Relaxed structures from a DFT study of Cl on Se's site in GeAsSe (Pnna)

They can include metastable forms and reference structures, such as a clean host or a free molecule. Learned potentials proposed many of the starting structures, and made any amorphous part.

A periodic cell (As16ClGe16Se15, charge +1), relaxed in r2SCAN+rVV10:
48
Lattice="10.1717 0 0 0 10.1885 0 0 0 11.9088" pbc="T T T"
Se 2.179 1.615 1.324
Se 7.264 1.562 1.327
Se 0.466 8.547 1.313
Se 5.519 8.543 1.325
As 9.771 4.17 1.521
As 2.994 5.947 1.51
As 8.024 5.908 1.512
As 4.727 4.2 1.575
Ge 1.299 0.012 2.813
Ge 9.048 7.699 2.811
Ge 6.373 10.162 2.821
Ge 3.607 2.541 2.997
Ge 8.668 2.528 2.986
Ge 1.32 4.992 3.044
Ge 4.065 7.625 2.977
Ge 6.365 5.091 3.189
As 4.673 0.835 4.434
As 9.777 0.855 4.408
Cl 0.316 6.577 4.441
As 2.934 9.271 4.414
As 8.058 9.257 4.44
Se 2.174 3.531 4.664
Se 7.304 3.515 4.668
Se 5.449 6.679 4.67
Se 2.864 6.693 7.232
Se 7.97 6.679 7.238
Se 4.721 3.506 7.265
Se 9.799 3.503 7.269
As 2.165 0.926 7.521
As 7.246 0.921 7.514
As 5.497 9.347 7.52
As 0.417 9.355 7.511
Ge 3.794 5.115 8.722
Ge 8.879 5.104 8.737
Ge 1.492 7.662 8.921
Ge 6.583 7.652 8.919
Ge 1.039 2.571 8.956
Ge 6.122 2.565 8.955
Ge 3.812 0.019 9.125
Ge 8.898 0.015 9.114
As 0.369 5.996 10.326
As 5.451 5.997 10.33
As 2.121 4.278 10.352
As 7.199 4.271 10.357
Se 4.707 1.613 10.619
Se 9.793 1.608 10.613
Se 2.911 8.596 10.594
Se 8.003 8.591 10.586

A periodic cell (As16ClGe16Se15, charge -1), relaxed in r2SCAN+rVV10:
48
Lattice="10.1717 0 0 0 10.1885 0 0 0 11.9088" pbc="T T T"
Se 2.213 1.56 1.378
Se 7.173 1.618 1.373
As 8.005 5.833 1.403
Se 0.819 8.283 1.449
Se 5.31 8.698 1.394
As 4.68 4.199 1.643
As 9.814 4.222 1.597
As 2.934 5.975 1.67
Ge 8.524 8.326 1.702
Ge 1.321 10.106 2.847
Ge 6.321 0.03 2.937
Ge 8.693 2.517 2.977
Ge 3.559 2.566 3.054
Ge 6.42 5.107 3.134
Ge 4.03 7.647 3.103
Ge 1.229 5.12 3.234
As 8.112 9.044 4.159
As 9.709 0.728 4.344
As 4.644 0.925 4.52
As 2.945 9.316 4.545
Se 2.127 3.513 4.715
Se 7.336 3.533 4.659
Cl 0.334 6.551 4.652
Se 5.517 6.67 4.679
Se 4.686 3.521 7.195
Se 9.838 3.521 7.289
Se 2.869 6.678 7.26
Se 8.069 6.706 7.274
As 7.262 0.892 7.399
As 5.505 9.316 7.403
As 2.119 0.895 7.507
As 0.397 9.299 7.525
Ge 3.807 5.089 8.728
Ge 6.148 2.568 8.826
Ge 8.92 5.105 8.783
Ge 6.569 7.648 8.872
Ge 3.848 0.001 9.03
Ge 1.048 2.551 8.977
Ge 1.517 7.654 8.965
Ge 8.861 0.024 9.08
As 7.196 4.221 10.331
As 5.476 5.972 10.313
As 2.16 4.238 10.39
As 0.417 5.975 10.385
Se 4.741 1.612 10.506
Se 9.754 1.609 10.604
Se 2.972 8.636 10.571
Se 7.863 8.69 10.592

A periodic cell (As16ClGe16Se15, atomic moments summing to 0.6 μB), relaxed in r2SCAN+rVV10:
48
Lattice="10.1717 0 0 0 10.1885 0 0 0 11.9088" pbc="T T T"
Se 2.164 1.512 1.297
Se 7.324 1.594 1.312
Se 5.57 8.598 1.271
As 3.152 5.85 1.363
Se 0.452 8.41 1.428
As 4.801 4.073 1.521
As 9.838 4.197 1.508
As 8.04 5.894 1.517
Ge 6.358 0.039 2.79
Ge 1.304 10.125 2.825
Ge 4.119 7.574 2.852
Ge 3.543 2.53 2.965
Ge 8.76 2.545 2.962
Ge 1.355 5.24 2.999
Ge 8.984 7.645 2.951
Ge 6.391 5.008 3.14
As 4.632 0.826 4.393
As 9.8 0.848 4.404
As 2.979 9.185 4.358
As 7.995 9.338 4.415
Se 2.135 3.591 4.558
Se 5.467 6.63 4.585
Se 7.355 3.481 4.651
Cl 10.089 6.703 4.739
Se 2.859 6.683 7.234
Se 4.704 3.516 7.297
Se 9.804 3.529 7.286
Se 7.922 6.669 7.278
As 2.171 0.942 7.528
As 7.226 0.931 7.534
As 5.489 9.346 7.52
As 0.43 9.364 7.497
Ge 3.784 5.131 8.756
Ge 8.867 5.111 8.769
Ge 1.489 7.668 8.918
Ge 6.575 7.675 8.949
Ge 1.044 2.589 8.967
Ge 6.116 2.584 8.985
Ge 3.814 0.025 9.132
Ge 8.914 0.029 9.099
As 0.364 6.017 10.346
As 2.11 4.292 10.386
As 7.201 4.275 10.407
As 5.457 6.007 10.353
Se 4.716 1.601 10.643
Se 9.786 1.623 10.61
Se 2.911 8.595 10.593
Se 8.038 8.609 10.585

A periodic cell (As16ClGe16Se15, charge -1), relaxed in r2SCAN+rVV10:
48
Lattice="10.1717 0 0 0 10.1885 0 0 0 11.9088" pbc="T T T"
Se 7.24 1.484 1.264
As 9.768 3.976 1.343
Se 5.334 8.618 1.262
Se 2.205 1.551 1.388
As 8.164 5.804 1.424
Se 0.626 8.477 1.407
As 4.667 4.172 1.513
As 2.97 5.93 1.463
Ge 6.398 10.076 2.775
Ge 8.698 2.419 2.887
Ge 1.066 5.194 2.923
Ge 1.344 10.154 2.907
Ge 3.561 2.611 3.042
Ge 6.419 5.046 3.002
Ge 4.012 7.605 2.958
Ge 9.562 7.237 3.052
As 8.088 9.03 4.258
As 9.688 0.73 4.381
As 4.768 0.9 4.395
Se 7.351 3.508 4.545
Se 5.547 6.643 4.524
As 3.052 9.325 4.492
Se 2.091 3.719 4.563
Cl 0.493 7.371 5.119
Se 4.677 3.552 7.283
Se 9.832 3.593 7.289
Se 2.901 6.705 7.306
Se 7.957 6.715 7.296
As 7.221 0.907 7.477
As 5.478 9.332 7.521
As 2.139 0.994 7.562
As 0.4 9.434 7.571
Ge 3.796 5.134 8.815
Ge 8.879 5.144 8.791
Ge 6.12 2.578 8.921
Ge 1.487 7.71 8.949
Ge 1.019 2.634 9.009
Ge 6.565 7.671 8.97
Ge 3.806 0.045 9.121
Ge 8.857 0.06 9.142
As 2.096 4.322 10.441
As 7.2 4.258 10.387
As 5.475 6.003 10.402
As 0.36 6.058 10.38
Se 4.717 1.631 10.605
Se 9.698 1.697 10.619
Se 2.904 8.65 10.616
Se 7.969 8.648 10.634

A periodic cell (As16ClGe16Se15, charge -1), relaxed in r2SCAN+rVV10:
48
Lattice="10.1717 0 0 0 10.1885 0 0 0 11.9088" pbc="T T T"
Se 7.253 1.484 1.317
Se 5.383 8.607 1.269
Se 2.189 1.555 1.41
As 9.761 3.991 1.391
As 3.019 5.887 1.44
Se 0.594 8.47 1.45
As 4.711 4.127 1.545
As 8.17 5.832 1.513
Ge 6.404 10.065 2.817
Ge 8.708 2.425 2.937
Ge 1.122 5.211 2.921
Ge 4.019 7.588 2.925
Ge 1.317 10.158 2.921
Ge 3.567 2.58 3.073
Ge 6.418 5.044 3.052
Ge 9.569 7.211 3.13
As 8.1 9.051 4.311
As 9.704 0.749 4.437
As 4.749 0.861 4.445
Se 5.521 6.658 4.537
As 3.023 9.279 4.464
Se 7.342 3.499 4.589
Se 2.114 3.723 4.581
Cl 0.321 7.14 5.279
Se 4.687 3.589 7.324
Se 9.764 3.613 7.308
Se 7.846 6.738 7.327
Se 2.926 6.758 7.321
As 7.187 0.942 7.544
As 5.442 9.371 7.549
As 0.396 9.474 7.517
As 2.13 1.041 7.559
Ge 3.781 5.172 8.839
Ge 8.825 5.187 8.803
Ge 1.471 7.766 8.924
Ge 6.107 2.63 8.99
Ge 0.99 2.674 9
Ge 6.519 7.725 9.027
Ge 3.783 0.115 9.142
Ge 8.878 0.082 9.132
As 7.178 4.316 10.445
As 2.049 4.369 10.428
As 0.331 6.12 10.356
As 5.436 6.043 10.454
Se 9.731 1.695 10.633
Se 2.839 8.729 10.619
Se 8.012 8.668 10.635
Se 4.682 1.686 10.653

A periodic cell (As32ClGe32Se31, charge +1), relaxed in r2SCAN+rVV10:
96
Lattice="10.1717 10.1885 0 10.1717 -10.1885 0 10.1717 0 -11.9088" pbc="T T T"
Se 15.658 -1.615 -10.578
Se 20.781 -1.644 -10.596
Se 25.807 -1.614 -10.605
Se 12.36 1.609 -10.572
Se 17.466 1.558 -10.576
Se 22.541 1.572 -10.607
Se 27.599 1.571 -10.604
Se 20.724 8.592 -10.604
As 14.868 -5.988 -10.361
As 19.925 -6.015 -10.398
As 18.168 -4.27 -10.405
As 13.13 -4.233 -10.36
As 23.344 -4.218 -10.397
As 19.972 4.208 -10.357
As 18.225 5.953 -10.362
As 14.899 4.202 -10.343
Ge 19.187 -2.48 -9.103
Ge 11.453 -0.01 -9.107
Ge 16.536 -0.009 -9.082
Ge 21.641 0.006 -9.101
Ge 26.71 -0.023 -9.109
Ge 18.837 -7.674 -8.937
Ge 21.668 -5.2 -8.888
Ge 14.218 -2.56 -8.925
Ge 24.414 -2.554 -8.918
Ge 13.781 2.548 -8.908
Ge 23.939 2.536 -8.932
Ge 18.866 2.552 -8.924
Ge 19.312 7.636 -8.936
Ge 21.628 5.096 -8.751
Ge 16.512 -5.107 -8.746
Ge 16.562 5.098 -8.743
Cl 20.672 -3.607 -7.493
As 8.039 -0.885 -7.5
As 13.123 -0.882 -7.498
As 18.25 -0.891 -7.474
As 23.305 -0.877 -7.5
As 9.781 0.864 -7.507
As 14.866 0.87 -7.471
As 19.975 0.878 -7.503
As 25.044 0.867 -7.502
Se 17.47 -6.671 -7.267
Se 10.553 -3.494 -7.264
Se 15.648 -3.492 -7.259
Se 12.344 3.547 -7.251
Se 17.456 3.501 -7.255
Se 22.53 3.495 -7.27
Se 15.637 6.678 -7.248
Se 14.885 3.509 -4.656
Se 13.039 6.686 -4.652
Se 14.886 -6.695 -4.644
Se 7.986 -3.499 -4.648
Se 13.068 -3.506 -4.648
Se 18.164 -3.515 -4.644
Se 9.796 3.493 -4.635
Se 19.969 3.497 -4.645
As 5.479 -0.866 -4.4
As 10.561 -0.869 -4.407
As 15.649 -0.877 -4.402
As 20.74 -0.872 -4.396
As 7.225 0.881 -4.403
As 12.306 0.878 -4.405
As 17.396 0.87 -4.407
As 22.483 0.877 -4.395
Ge 8.886 -5.094 -3.163
Ge 13.977 -5.096 -3.162
Ge 13.962 5.098 -3.169
Ge 8.893 5.09 -3.146
Ge 11.214 -7.633 -2.976
Ge 6.575 -2.541 -2.986
Ge 11.659 -2.542 -2.988
Ge 16.754 -2.544 -2.984
Ge 6.129 2.554 -2.972
Ge 11.219 2.552 -2.968
Ge 16.295 2.554 -2.988
Ge 11.657 7.648 -2.967
Ge 3.815 0.01 -2.792
Ge 8.897 0.01 -2.8
Ge 13.979 0.007 -2.802
Ge 19.07 0.007 -2.799
As 12.306 -5.955 -1.552
As 10.557 -4.213 -1.569
As 15.646 -4.212 -1.566
As 17.38 4.237 -1.559
As 15.632 5.981 -1.572
As 7.218 4.23 -1.541
As 12.308 4.232 -1.544
As 10.559 5.974 -1.548
Se 9.801 -8.586 -1.31
Se 2.906 -1.584 -1.311
Se 7.983 -1.583 -1.319
Se 13.068 -1.585 -1.319
Se 18.156 -1.583 -1.316
Se 4.717 1.605 -1.303
Se 9.802 1.598 -1.304
Se 14.888 1.602 -1.317

A periodic cell (As32ClGe32Se31, charge -1), relaxed in r2SCAN+rVV10:
96
Lattice="10.1717 10.1885 0 10.1717 -10.1885 0 10.1717 0 -11.9088" pbc="T T T"
Se 25.803 -1.595 -10.554
Se 22.555 1.546 -10.569
Se 27.619 1.604 -10.59
Se 20.706 8.601 -10.577
As 18.154 -4.299 -10.492
Se 21.13 -1.911 -10.488
Se 15.47 -1.485 -10.542
Se 12.379 1.585 -10.547
Se 17.323 1.613 -10.52
As 14.849 -5.951 -10.328
As 19.968 -5.919 -10.31
As 13.096 -4.226 -10.332
As 14.868 4.201 -10.255
As 19.945 4.186 -10.333
As 18.2 5.934 -10.331
As 23.306 -4.194 -10.247
Ge 18.683 -1.831 -10.206
Ge 21.661 -0.092 -9.097
Ge 11.433 0.004 -9.075
Ge 26.714 0.022 -9.094
Ge 16.459 0.023 -8.971
Ge 18.852 -7.608 -8.926
Ge 14.147 -2.537 -8.875
Ge 18.848 2.495 -8.921
Ge 23.93 2.558 -8.916
Ge 19.286 7.636 -8.92
Ge 16.564 -5.028 -8.786
Ge 24.428 -2.53 -8.838
Ge 13.728 2.564 -8.843
Ge 21.584 -5.035 -8.69
Ge 16.558 5.066 -8.691
Ge 21.603 5.08 -8.736
As 18.282 -1.102 -7.753
As 19.903 0.733 -7.574
As 8.034 -0.86 -7.491
As 9.762 0.901 -7.493
As 25.075 0.925 -7.477
As 13.052 -0.872 -7.422
As 23.351 -0.828 -7.434
As 14.785 0.896 -7.386
Se 17.436 -6.638 -7.278
Cl 20.738 -3.598 -7.263
Se 10.521 -3.507 -7.251
Se 15.616 -3.479 -7.26
Se 12.284 3.528 -7.212
Se 17.509 3.493 -7.211
Se 22.511 3.498 -7.246
Se 15.688 6.69 -7.201
Se 14.848 3.501 -4.685
Se 14.87 -6.676 -4.648
Se 8.008 -3.498 -4.64
Se 13.044 -3.513 -4.644
Se 18.185 -3.503 -4.648
Se 9.783 3.482 -4.617
Se 19.996 3.511 -4.629
Se 13.061 6.687 -4.628
As 15.672 -0.877 -4.458
As 17.416 0.871 -4.464
As 5.459 -0.864 -4.423
As 10.565 -0.868 -4.397
As 20.739 -0.873 -4.397
As 7.203 0.89 -4.431
As 12.298 0.888 -4.411
As 22.474 0.884 -4.397
Ge 13.969 -5.086 -3.152
Ge 13.98 5.089 -3.159
Ge 8.896 -5.089 -3.142
Ge 8.889 5.095 -3.142
Ge 11.22 -7.633 -2.953
Ge 6.559 -2.545 -3.004
Ge 11.667 -2.528 -2.964
Ge 16.754 -2.538 -3.006
Ge 11.211 2.544 -2.951
Ge 6.121 2.563 -2.988
Ge 16.314 2.565 -3.05
Ge 11.658 7.646 -2.965
Ge 14.012 0.012 -2.852
Ge 3.805 0.006 -2.802
Ge 8.875 0.016 -2.819
Ge 19.06 0.021 -2.814
As 15.643 -4.193 -1.566
As 17.388 4.209 -1.56
As 15.652 5.961 -1.565
As 12.31 -5.948 -1.526
As 10.563 -4.199 -1.539
As 7.204 4.237 -1.545
As 12.307 4.232 -1.539
As 10.556 5.973 -1.541
Se 14.92 1.603 -1.363
Se 9.785 -8.582 -1.304
Se 2.889 -1.569 -1.302
Se 13.123 -1.563 -1.346
Se 18.136 -1.562 -1.327
Se 7.897 -1.518 -1.314
Se 4.709 1.61 -1.32
Se 9.788 1.583 -1.297

A periodic cell (As32ClGe32Se31, atomic moments summing to 0.6 μB), relaxed in r2SCAN+rVV10:
96
Lattice="10.1717 10.1885 0 10.1717 -10.1885 0 10.1717 0 -11.9088" pbc="T T T"
Se 25.876 -1.601 -10.655
As 23.474 -4.328 -10.556
Se 15.644 -1.611 -10.591
Se 12.385 1.545 -10.63
Se 17.498 1.541 -10.608
Se 22.511 1.505 -10.602
Se 27.646 1.589 -10.595
Se 20.743 8.561 -10.607
Se 20.773 -1.782 -10.456
As 19.971 -5.988 -10.396
As 13.136 -4.254 -10.363
As 18.184 -4.269 -10.357
As 14.99 4.1 -10.396
As 19.989 4.193 -10.368
As 25.034 4.168 -10.367
As 18.247 5.941 -10.381
Ge 21.635 -0.063 -9.07
Ge 11.474 -0.023 -9.129
Ge 16.516 0.012 -9.107
Ge 26.74 -0.022 -9.129
Ge 24.444 -2.613 -9.048
Ge 13.756 2.543 -8.952
Ge 23.928 2.488 -8.954
Ge 18.901 -7.643 -8.941
Ge 21.712 -4.984 -8.93
Ge 14.226 -2.573 -8.936
Ge 19.163 -2.554 -8.902
Ge 18.891 2.522 -8.944
Ge 19.324 7.618 -8.939
Ge 16.517 -5.15 -8.753
Ge 16.586 5.053 -8.781
Ge 21.638 5.076 -8.755
As 23.345 -0.969 -7.549
As 8.063 -0.884 -7.515
As 13.132 -0.894 -7.51
As 18.163 -0.845 -7.469
As 25.041 0.819 -7.528
As 9.812 0.863 -7.525
As 14.851 0.879 -7.506
As 19.96 0.85 -7.496
Se 12.323 3.579 -7.37
Se 17.473 -6.713 -7.27
Se 10.554 -3.526 -7.263
Se 15.634 -3.534 -7.271
Se 17.477 3.471 -7.279
Se 22.536 3.462 -7.284
Se 15.65 6.655 -7.325
Cl 20.295 -3.439 -7.134
Se 7.976 -3.511 -4.65
Se 9.786 3.507 -4.652
Se 14.875 3.498 -4.665
Se 19.972 3.5 -4.659
Se 13.024 6.667 -4.676
Se 14.888 -6.695 -4.638
Se 13.073 -3.508 -4.636
Se 18.116 -3.508 -4.617
As 5.485 -0.877 -4.406
As 10.558 -0.885 -4.412
As 15.633 -0.882 -4.39
As 20.735 -0.867 -4.411
As 7.225 0.875 -4.41
As 12.299 0.871 -4.415
As 17.378 0.868 -4.404
As 22.485 0.872 -4.415
Ge 8.883 -5.104 -3.164
Ge 13.979 -5.1 -3.15
Ge 13.957 5.094 -3.183
Ge 8.875 5.089 -3.149
Ge 11.216 -7.637 -2.992
Ge 6.573 -2.551 -2.982
Ge 11.655 -2.549 -2.979
Ge 6.131 2.546 -2.971
Ge 11.207 2.556 -2.993
Ge 16.284 2.555 -2.987
Ge 11.649 7.641 -2.993
Ge 16.73 -2.541 -2.95
Ge 3.812 0.002 -2.807
Ge 8.895 -0.004 -2.807
Ge 13.963 0.01 -2.796
Ge 19.066 0.007 -2.807
As 12.303 -5.967 -1.553
As 10.553 -4.227 -1.565
As 12.296 4.233 -1.562
As 17.374 4.233 -1.557
As 10.549 5.977 -1.563
As 15.621 5.974 -1.575
As 15.636 -4.22 -1.538
As 7.212 4.224 -1.534
Se 9.804 -8.585 -1.323
Se 2.897 -1.595 -1.333
Se 7.988 -1.595 -1.32
Se 13.052 -1.581 -1.308
Se 18.161 -1.57 -1.308
Se 4.713 1.591 -1.309
Se 9.799 1.597 -1.324
Se 14.87 1.61 -1.314

A periodic cell (As16ClGe16Se15, charge -1), relaxed in r2SCAN+rVV10:
48
Lattice="10.1717 0 0 0 10.1885 0 0 0 11.9088" pbc="T T T"
Se 7.228 1.473 1.287
Se 5.336 8.603 1.265
Se 2.187 1.537 1.393
As 9.751 3.963 1.361
As 2.968 5.904 1.449
Se 0.607 8.454 1.427
As 4.665 4.148 1.518
As 8.151 5.797 1.457
Ge 6.381 10.061 2.794
Ge 8.684 2.406 2.91
Ge 1.067 5.188 2.919
Ge 3.994 7.588 2.944
Ge 1.321 10.142 2.913
Ge 3.546 2.592 3.048
Ge 6.4 5.032 3.022
Ge 9.547 7.216 3.08
As 8.073 9.02 4.274
As 9.678 0.716 4.401
As 4.741 0.878 4.411
Se 5.515 6.632 4.53
As 3.029 9.296 4.486
Se 7.33 3.492 4.563
Se 2.08 3.709 4.565
Cl 0.422 7.288 5.17
Se 4.675 3.554 7.306
Se 9.808 3.581 7.3
Se 2.912 6.71 7.321
Se 7.909 6.693 7.305
As 7.21 0.91 7.497
As 5.468 9.335 7.541
As 2.147 1.005 7.565
As 0.41 9.444 7.557
Ge 3.785 5.132 8.836
Ge 8.861 5.141 8.797
Ge 6.115 2.58 8.948
Ge 1.478 7.715 8.946
Ge 1.007 2.631 9.013
Ge 6.553 7.672 8.991
Ge 3.796 0.047 9.139
Ge 8.863 0.053 9.136
As 2.07 4.325 10.447
As 7.198 4.257 10.415
As 5.467 5.999 10.422
As 0.342 6.068 10.378
Se 4.71 1.627 10.627
Se 9.703 1.678 10.628
Se 7.993 8.633 10.633
Se 2.877 8.654 10.628

A periodic cell (As16ClGe16Se15, charge -1), relaxed in r2SCAN+rVV10:
48
Lattice="10.1717 0 0 0 10.1885 0 0 0 11.9088" pbc="T T T"
Se 5.582 8.619 1.193
Se 2.121 1.524 1.297
Se 7.369 1.599 1.282
As 3.199 5.769 1.279
Se 0.404 8.42 1.441
As 4.842 4.009 1.466
As 9.932 4.172 1.508
As 8.115 5.86 1.516
Ge 6.354 0.05 2.731
Ge 4.139 7.527 2.733
Ge 1.297 10.111 2.823
Ge 8.82 2.542 2.935
Ge 3.539 2.532 2.957
Ge 1.392 5.417 3.033
Ge 8.991 7.611 3.014
Ge 6.423 4.971 3.076
As 4.624 0.784 4.342
As 3.001 9.121 4.284
As 9.787 0.826 4.401
As 7.943 9.353 4.365
Se 2.206 3.644 4.535
Se 5.489 6.614 4.496
Se 7.371 3.454 4.612
Cl 9.941 6.915 4.938
Se 4.707 3.521 7.342
Se 9.795 3.546 7.293
Se 7.856 6.626 7.327
Se 2.863 6.666 7.253
As 7.206 0.942 7.54
As 2.174 0.953 7.523
As 5.484 9.344 7.537
As 0.435 9.378 7.5
Ge 3.784 5.138 8.804
Ge 8.845 5.095 8.814
Ge 1.477 7.663 8.92
Ge 1.04 2.598 8.966
Ge 6.109 2.578 9.032
Ge 6.553 7.677 8.995
Ge 3.796 0.02 9.14
Ge 8.905 0.033 9.095
As 2.095 4.294 10.414
As 0.353 6.026 10.368
As 5.44 6.021 10.418
As 7.18 4.275 10.47
Se 9.776 1.632 10.606
Se 2.897 8.585 10.601
Se 8.055 8.613 10.594
Se 4.693 1.581 10.669

A periodic cell (As16ClGe16Se15, atomic moments summing to 0.6 μB), relaxed in r2SCAN+rVV10:
48
Lattice="10.1717 0 0 0 10.1885 0 0 0 11.9088" pbc="T T T"
Se 2.229 1.556 1.342
Se 7.217 1.599 1.334
Se 0.679 8.38 1.288
As 7.994 5.763 1.373
Se 5.431 8.633 1.363
As 4.679 4.191 1.62
As 9.852 4.189 1.572
As 2.958 5.958 1.618
Ge 8.561 8.114 1.956
Ge 1.313 10.106 2.78
Ge 6.317 0.053 2.891
Ge 8.706 2.513 2.955
Ge 3.552 2.556 3.042
Ge 4.072 7.619 3.044
Ge 6.403 5.079 3.148
Ge 1.26 5.109 3.201
As 8.097 9.125 4.21
As 9.755 0.754 4.327
As 4.628 0.884 4.491
As 2.932 9.27 4.457
Se 7.341 3.503 4.642
Cl 0.348 6.58 4.56
Se 2.121 3.505 4.697
Se 5.521 6.665 4.665
Se 4.714 3.492 7.216
Se 2.897 6.666 7.233
Se 8.032 6.68 7.241
Se 9.849 3.496 7.26
As 7.288 0.868 7.447
As 2.168 0.899 7.515
As 0.438 9.312 7.502
As 5.532 9.302 7.466
Ge 3.824 5.086 8.719
Ge 8.926 5.09 8.733
Ge 6.162 2.543 8.857
Ge 1.536 7.644 8.926
Ge 6.599 7.619 8.901
Ge 1.067 2.556 8.959
Ge 8.921 0.003 9.091
Ge 3.863 10.184 9.07
As 7.233 4.207 10.31
As 5.496 5.945 10.323
As 0.411 5.976 10.336
As 2.16 4.251 10.368
Se 4.766 1.596 10.548
Se 9.798 1.598 10.602
Se 2.997 8.579 10.559
Se 7.987 8.607 10.577

A periodic cell (As32ClGe32Se31, atomic moments summing to 0.6 μB), relaxed in r2SCAN+rVV10:
96
Lattice="10.1717 10.1885 0 10.1717 -10.1885 0 10.1717 0 -11.9088" pbc="T T T"
Se 20.985 -1.78 -10.603
Se 25.807 -1.603 -10.568
Se 15.529 -1.501 -10.552
Se 12.36 1.593 -10.55
Se 22.546 1.565 -10.583
Se 27.613 1.598 -10.591
Se 20.703 8.599 -10.581
As 18.14 -4.36 -10.515
Se 17.359 1.616 -10.547
As 14.847 -5.967 -10.334
As 19.99 -5.965 -10.329
As 13.102 -4.226 -10.334
As 23.304 -4.196 -10.286
As 14.854 4.211 -10.283
As 19.946 4.208 -10.345
As 18.196 5.95 -10.341
Ge 18.728 -2.043 -9.894
Ge 21.64 -0.053 -9.116
Ge 11.431 -0.001 -9.082
Ge 26.705 0.013 -9.099
Ge 16.449 0.062 -9.005
Ge 18.852 -7.63 -8.928
Ge 14.169 -2.54 -8.894
Ge 24.421 -2.535 -8.865
Ge 18.844 2.534 -8.927
Ge 13.715 2.574 -8.855
Ge 23.923 2.552 -8.913
Ge 19.281 7.642 -8.921
Ge 16.537 -5.059 -8.771
Ge 21.597 -5.05 -8.718
Ge 16.544 5.088 -8.711
Ge 21.599 5.092 -8.735
As 18.255 -1.005 -7.669
As 19.921 0.794 -7.564
As 8.022 -0.865 -7.488
As 23.31 -0.852 -7.465
As 9.762 0.886 -7.493
As 25.046 0.895 -7.486
As 13.069 -0.879 -7.446
As 14.784 0.909 -7.4
Se 17.454 -6.639 -7.275
Cl 20.743 -3.565 -7.343
Se 15.638 -3.471 -7.268
Se 10.512 -3.503 -7.248
Se 12.285 3.544 -7.215
Se 17.473 3.502 -7.232
Se 22.506 3.499 -7.25
Se 15.663 6.691 -7.211
Se 13.048 -3.527 -4.651
Se 14.863 3.503 -4.668
Se 14.883 -6.692 -4.64
Se 7.989 -3.495 -4.627
Se 18.174 -3.508 -4.64
Se 9.786 3.484 -4.616
Se 19.99 3.507 -4.632
Se 13.06 6.689 -4.626
As 5.472 -0.873 -4.388
As 10.561 -0.875 -4.386
As 15.667 -0.879 -4.431
As 20.743 -0.873 -4.39
As 7.218 0.877 -4.395
As 12.299 0.879 -4.394
As 17.415 0.865 -4.444
As 22.483 0.88 -4.39
Ge 13.975 -5.096 -3.154
Ge 13.975 5.091 -3.155
Ge 8.892 -5.094 -3.147
Ge 8.889 5.093 -3.139
Ge 11.219 -7.636 -2.957
Ge 6.561 -2.553 -2.968
Ge 11.674 -2.544 -2.971
Ge 16.753 -2.543 -2.989
Ge 6.126 2.556 -2.968
Ge 16.308 2.551 -3.03
Ge 11.66 7.647 -2.958
Ge 11.213 2.548 -2.95
Ge 3.807 0.007 -2.784
Ge 8.891 0.007 -2.788
Ge 14.005 0.006 -2.827
Ge 19.065 0.01 -2.801
As 10.565 -4.214 -1.552
As 15.643 -4.205 -1.561
As 17.387 4.202 -1.563
As 15.647 5.952 -1.551
As 12.314 -5.957 -1.532
As 7.212 4.233 -1.534
As 12.307 4.234 -1.535
As 10.556 5.974 -1.54
Se 9.792 -8.587 -1.301
Se 2.89 -1.574 -1.292
Se 7.954 -1.568 -1.3
Se 13.134 -1.6 -1.341
Se 18.142 -1.572 -1.314
Se 4.706 1.611 -1.301
Se 9.798 1.589 -1.286
Se 14.916 1.596 -1.341

A periodic cell (As16ClGe16Se15, charge +1), relaxed in HSE06:
48
Lattice="10.1717 0 0 0 10.1885 0 0 0 11.9088" pbc="T T T"
Se 2.166 1.621 1.347
Se 7.242 1.567 1.346
Se 0.478 8.525 1.33
Se 5.535 8.534 1.333
As 9.765 4.155 1.54
As 3.015 5.932 1.537
As 8.028 5.887 1.526
As 4.726 4.179 1.588
Ge 1.294 0.005 2.811
Ge 9.039 7.698 2.799
Ge 6.367 10.157 2.825
Ge 3.597 2.531 3.009
Ge 8.655 2.513 2.993
Ge 1.331 4.966 3.041
Ge 4.089 7.62 2.976
Ge 6.364 5.08 3.187
As 4.681 0.837 4.432
As 9.782 0.851 4.404
Cl 0.332 6.576 4.389
As 2.953 9.282 4.382
As 8.067 9.267 4.417
Se 2.163 3.51 4.664
Se 7.291 3.502 4.656
Se 5.472 6.682 4.656
Se 2.879 6.706 7.25
Se 4.705 3.502 7.282
Se 9.786 3.496 7.29
Se 7.983 6.694 7.258
As 2.151 0.924 7.541
As 7.236 0.92 7.538
As 0.413 9.364 7.52
As 5.494 9.359 7.525
Ge 3.788 5.118 8.725
Ge 8.879 5.11 8.741
Ge 1.495 7.671 8.914
Ge 6.589 7.669 8.912
Ge 1.029 2.576 8.962
Ge 6.109 2.574 8.958
Ge 3.814 0.029 9.121
Ge 8.903 0.029 9.114
As 2.108 4.291 10.337
As 7.187 4.286 10.339
As 0.37 6.008 10.313
As 5.454 6.01 10.303
Se 4.697 1.627 10.608
Se 9.783 1.624 10.607
Se 2.927 8.591 10.568
Se 8.018 8.593 10.563

A periodic cell (As16ClGe16Se15, net moment 1 μB), relaxed in HSE06:
48
Lattice="10.1717 0 0 0 10.1885 0 0 0 11.9088" pbc="T T T"
Se 2.153 1.515 1.312
Se 7.312 1.597 1.327
Se 5.581 8.59 1.274
As 3.163 5.834 1.377
As 4.806 4.061 1.54
As 9.832 4.185 1.523
As 8.053 5.884 1.542
Se 0.466 8.388 1.456
Ge 6.363 0.026 2.788
Ge 4.134 7.568 2.843
Ge 1.303 10.12 2.826
Ge 3.542 2.513 2.967
Ge 8.753 2.533 2.967
Ge 1.363 5.22 2.991
Ge 8.996 7.634 2.966
Ge 6.396 5.004 3.143
As 2.998 9.19 4.328
As 4.647 0.818 4.382
As 9.798 0.836 4.395
As 8 9.336 4.404
Se 2.136 3.575 4.542
Se 7.342 3.462 4.637
Se 5.479 6.636 4.568
Cl 10.101 6.726 4.739
Se 4.692 3.505 7.311
Se 9.785 3.524 7.295
Se 2.875 6.698 7.254
Se 7.936 6.692 7.294
As 2.156 0.943 7.543
As 7.22 0.929 7.547
As 0.421 9.379 7.512
As 5.489 9.359 7.536
Ge 3.785 5.131 8.753
Ge 8.863 5.116 8.765
Ge 1.494 7.68 8.912
Ge 1.027 2.596 8.964
Ge 6.105 2.582 8.984
Ge 6.579 7.685 8.951
Ge 3.81 0.038 9.13
Ge 8.909 0.04 9.106
As 0.366 6.025 10.323
As 5.45 6.019 10.34
As 2.099 4.303 10.362
As 7.182 4.289 10.379
Se 4.696 1.621 10.631
Se 9.777 1.639 10.602
Se 2.922 8.595 10.572
Se 8.044 8.608 10.573
